Crystal record: ErFe6Co6B6 (R-3m)

The starting structure is that of LaCo12B6 (R-3m), with La replaced by Er, and the Co on one of its sites replaced by Fe.

VASP relaxed the atoms and the lattice in PBE, with PBE PAW potentials (B, Fe_pv, Co, Er_3), a 520 eV cutoff, Gaussian smearing of 0.1 eV and 5×5×5 k-points along the computed cell's own vectors. The spins are collinear and spin–orbit coupling is left out, so no moment has an orbital part. An atom's moment is the part within a sphere round it, so the atoms' moments needn't add up to the cell's. In a test, such moments on V to Ni lay typically 0.2 to 0.4 μB from measured ordered moments.

Computing times, on virtual CPUs of a shared Intel Xeon server
Method | k-points | Work | Runs | Total CPU time
PBE (VASP) | 5×5×5 | 1 cell of 19 atoms, relaxed | 4 | 17 h
A total includes any relaxation, mostly from another method's geometry, and further runs for band edges, spin states, other properties or references, whose cells and meshes can differ.

The 4f electrons of Er are frozen in the core, as in Er³⁺, so no computed moment includes theirs. By Hund's rules the free ion has 9 μB, from spin and orbit together, and a crystal's field can lower that. The PBE formation energy is against the pure elements, each relaxed by the same method, and has no fitted corrections. In a test on known compounds, such values lay typically 0.05 eV per atom from measured enthalpies, and over 0.18 in one case of ten. It doesn't show whether the crystal is stable against other compounds.

The crystal is trigonal, R-3m (No. 166, hexagonal axes), with a = 9.402 Å, c = 7.395 Å. These and the sites are of the conventional cell, and the computed one has 19 atoms.

Element | Site | Position | Spin moment in PBE, without the 4f electrons of Er (μB)
B | 18h | 0.1831, 0.3661, 0.0531 | −0.08
Fe | 18g | 0, 0.3704, 1/2 | 1.02
Co | 18h | 0.0899, 0.1798, 0.3643 | 0.83
Er | 3a | 0, 0, 0 | −0.14

Property | Method and value
Net spin moment of the 19-atom cell, without the 4f electrons of Er | PBE gives 10.34 μB
Formation energy | PBE gives −0.290 eV/atom
Volume | PBE gives 9.93 Å³ per atom

In PBE the state given has parallel spins, and no gap or one of under 0.1 eV. Its spins started with sizes of 3 μB on Fe and 2.5 μB on Co. The crystal was first relaxed from a start with parallel spins, and one other pattern of signs was then tried at that geometry. That ended with much the same moments as the first. An order that wasn't tried may lie lower. The relaxation kept the symmetry of the atoms and their starting spins. Any distortions of under 0.02 Å were then averaged out.